Crystal record: V2W2SSe7 (P3m1)

This crystal was built from Nb2W2SSe7 (P3m1; itself made from WSe2 by substitution) by replacing Nb by V.

PBE+D3(BJ): plane-wave DFT, gave the structure
r2SCAN+D3(BJ)-ATM: meta-GGA DFT, at the PBE+D3(BJ) geometry

Computing times, on virtual CPUs of a shared Intel Xeon (Granite Rapids) server
Method | k-points | One run
PBE+D3(BJ) | 12×12×1 | 2.2 min on 4 CPUs
r2SCAN+D3(BJ)-ATM | 12×12×1 | 4.8 min on 2 CPUs
One run is the wall time to compute the 12-atom cell from scratch, at fixed geometry with those k-points, plus any analysis of its bands, orbitals and charges, which differs between methods.

The density of states is a broadened average over interpolated bands, and can be 20% or more from the value at the Fermi level itself. The formation energy's elemental references include the S8 molecule. Bulk V2W2SSe7 was computed with parallel spins. At its relaxed geometry under PBE+D3(BJ), the lower of two antiparallel starts ends within 15 meV per magnetic atom, so the true order is left open.

The crystal is trigonal (P3m1). Its primitive cell in extended XYZ format, in Å:
12
Lattice="1.6324 -2.8274 0 -3.2649 0 0 0 0 -24.9556" pbc="T T T"
S 0 0 -10.945
Se 0 -1.885 -13.89
Se 0 0 -20.266
Se 0 -1.885 -17.267
Se 0 0 -23.464
Se 0 -1.885 -1.505
Se 0 0 -7.723
Se 0 -1.885 -4.704
V 0 -1.885 -21.866
V 0 0 -3.1
W 0 0 -15.578
W 0 -1.885 -9.426

Formation energy (eV/atom): PBE+D3(BJ) gives −0.674
Spin moment per atom (μB): PBE+D3(BJ) gives 0.14, r2SCAN+D3(BJ)-ATM gives 0.16
Volume per atom (Å³): PBE+D3(BJ) gives 19.20
Density of states within 0.4 eV of E_F (states/eV per atom): PBE+D3(BJ) gives 0.28, r2SCAN+D3(BJ)-ATM gives 0.14

It has no band gap in PBE+D3(BJ), and the states at the Fermi level are mainly V d.